Relaxed structures: LiZnCl3

In LiZnCl3, every Li atom was replaced by Na, K, Cu or Ag. Each began in the structure of LiZnCl3, and the atoms and the lattice relaxed within its symmetry.

LiZnCl3 (Cmc21), relaxed in rVV10 (our DFT code):
{"group": "Cmc2_1", "cell": {"a": 3.696, "b": 19.167, "c": 6.144}, "sites": [["Cl", "4a", 0, 0.0537, 0.323], ["Cl", "4a", 0, 0.2832, 0.7866], ["Cl", "4a", 0, 0.3858, 0.3346], ["Li", "4a", 0, 0.1786, 0.013], ["Zn", "4a", 0, 0.3898, 0.9695]]}

LiZnCl3 (Cmc21), relaxed in vdW-DF2 (VASP):
{"group": "Cmc2_1", "cell": {"a": 3.751, "b": 19.781, "c": 6.287}, "sites": [["Cl", "4a", 0, 0.0516, 0.3342], ["Cl", "4a", 0, 0.2862, 0.7866], ["Cl", "4a", 0, 0.3816, 0.3335], ["Li", "4a", 0, 0.1831, 0.0012], ["Zn", "4a", 0, 0.3912, 0.9712]]}

LiZnCl3 (Cmc21), relaxed in HSE06+D3(BJ) (our DFT code):
{"group": "Cmc2_1", "cell": {"a": 3.654, "b": 18.974, "c": 6.066}, "sites": [["Cl", "4a", 0, 0.0557, 0.3221], ["Cl", "4a", 0, 0.2826, 0.7871], ["Cl", "4a", 0, 0.385, 0.3335], ["Li", "4a", 0, 0.1783, 0.0155], ["Zn", "4a", 0, 0.3886, 0.9686]]}

LiZnCl3 (Cmc21), relaxed in LDA (SIESTA):
{"group": "Cmc2_1", "cell": {"a": 3.605, "b": 17.863, "c": 5.896}, "sites": [["Cl", "4a", 0, 0.0558, 0.3079], ["Cl", "4a", 0, 0.2768, 0.7789], ["Cl", "4a", 0, 0.3957, 0.3402], ["Li", "4a", 0, 0.1704, 0.0296], ["Zn", "4a", 0, 0.3869, 0.9701]]}

NaZnCl3 (Cmc21), relaxed in r2SCAN+D3(BJ) (our DFT code):
{"group": "Cmc2_1", "cell": {"a": 3.816, "b": 19.679, "c": 6.423}, "sites": [["Cl", "4a", 0, 0.0571, 0.3251], ["Cl", "4a", 0, 0.2888, 0.8069], ["Cl", "4a", 0, 0.3956, 0.307], ["Na", "4a", 0, 0.1701, 0.0244], ["Zn", "4a", 0, 0.3928, 0.9634]]}

NaZnCl3 (Cmc21), relaxed in HSE06+D3(BJ) (our DFT code):
{"group": "Cmc2_1", "cell": {"a": 3.818, "b": 19.489, "c": 6.414}, "sites": [["Cl", "4a", 0, 0.0559, 0.1753], ["Cl", "4a", 0, 0.2888, 0.6944], ["Cl", "4a", 0, 0.3959, 0.1913], ["Na", "4a", 0, 0.1703, 0.4764], ["Zn", "4a", 0, 0.3938, 0.5358]]}

CuZnCl3 (Cmc21), unstable to distortion according to a learned potential, relaxed in r2SCAN+D3(BJ) (our DFT code):
{"group": "Cmc2_1", "cell": {"a": 3.601, "b": 19.722, "c": 6.013}, "sites": [["Cl", "4a", 0, 0.051, 0.3473], ["Cl", "4a", 0, 0.2878, 0.7921], ["Cl", "4a", 0, 0.3822, 0.3444], ["Cu", "4a", 0, 0.1855, 0.9714], ["Zn", "4a", 0, 0.3902, 0.9715]]}

CuZnCl3 (Cmc21), unstable to distortion according to a learned potential, relaxed in HSE06+D3(BJ) (our DFT code):
{"group": "Cmc2_1", "cell": {"a": 3.612, "b": 19.574, "c": 6.041}, "sites": [["Cl", "4a", 0, 0.0495, 0.3437], ["Cl", "4a", 0, 0.2889, 0.7907], ["Cl", "4a", 0, 0.3828, 0.3411], ["Cu", "4a", 0, 0.1859, 0.98], ["Zn", "4a", 0, 0.3922, 0.9711]]}

AgZnCl3 (Cmc21), relaxed in vdW-DF2 (VASP):
{"group": "Cmc2_1", "cell": {"a": 3.899, "b": 20.7, "c": 6.576}, "sites": [["Ag", "4a", 0, 0.1779, 0.0002], ["Cl", "4a", 0, 0.0506, 0.336], ["Cl", "4a", 0, 0.2955, 0.8076], ["Cl", "4a", 0, 0.396, 0.3156], ["Zn", "4a", 0, 0.3987, 0.9673]]}

AgZnCl3 (Cmc21), relaxed in r2SCAN+D3(BJ) (our DFT code):
{"group": "Cmc2_1", "cell": {"a": 3.743, "b": 20.168, "c": 6.292}, "sites": [["Ag", "4a", 0, 0.1769, 0.0059], ["Cl", "4a", 0, 0.0536, 0.3279], ["Cl", "4a", 0, 0.2927, 0.8111], ["Cl", "4a", 0, 0.3957, 0.3176], ["Zn", "4a", 0, 0.396, 0.9642]]}

AgZnCl3 (Cmc21), relaxed in HSE06+D3(BJ) (our DFT code):
{"group": "Cmc2_1", "cell": {"a": 3.748, "b": 20.133, "c": 6.279}, "sites": [["Ag", "4a", 0, 0.1795, 0.5008], ["Cl", "4a", 0, 0.0512, 0.1688], ["Cl", "4a", 0, 0.2949, 0.6903], ["Cl", "4a", 0, 0.3953, 0.1794], ["Zn", "4a", 0, 0.3983, 0.534]]}

AgZnCl3 (Cmc21), relaxed in LDA (SIESTA):
{"group": "Cmc2_1", "cell": {"a": 3.606, "b": 19.646, "c": 5.921}, "sites": [["Ag", "4a", 0, 0.1775, 0.9949], ["Cl", "4a", 0, 0.0483, 0.3094], ["Cl", "4a", 0, 0.2939, 0.8166], ["Cl", "4a", 0, 0.4038, 0.3388], ["Zn", "4a", 0, 0.4007, 0.9669]]}
